Relaxed structures: AgBi2F8

In AgBi2F8, every Ag atom was replaced by Cu or Au. Each began in the structure of AgBi2F8, and the atoms and the lattice relaxed within its symmetry.

AgBi2F8 (C2/m), relaxed in PBEsol (GPAW):
{"group": "C2/m", "cell": {"a": 14.838, "b": 3.598, "c": 5.84, "beta": 107.13}, "sites": [["Ag", "2a", 0, 0, 0], ["Bi", "4i", 0.1775, 0.5, 0.6924], ["F", "4i", 0.0345, 0.5, 0.8344], ["F", "4i", 0.0954, 0, 0.4849], ["F", "4i", 0.1788, 0, 0.9717], ["F", "4i", 0.2149, 0.5, 0.3337]]}

AgBi2F8 (C2/m), relaxed in WC (SIESTA):
{"group": "C2/m", "cell": {"a": 14.615, "b": 3.665, "c": 5.82, "beta": 108.57}, "sites": [["Ag", "2a", 0, 0, 0], ["Bi", "4i", 0.1752, 0.5, 0.6873], ["F", "4i", 0.031, 0.5, 0.8247], ["F", "4i", 0.0927, 0, 0.4692], ["F", "4i", 0.1762, 0, 0.9659], ["F", "4i", 0.2141, 0.5, 0.3258]]}

AuBi2F8 (C2/m), relaxed in WC (SIESTA):
{"group": "C2/m", "cell": {"a": 14.895, "b": 3.628, "c": 5.935, "beta": 107.86}, "sites": [["Au", "2a", 0, 0, 0], ["Bi", "4i", 0.1784, 0.5, 0.6916], ["F", "4i", 0.0317, 0.5, 0.832], ["F", "4i", 0.0941, 0, 0.4862], ["F", "4i", 0.1792, 0, 0.9671], ["F", "4i", 0.2141, 0.5, 0.331]]}
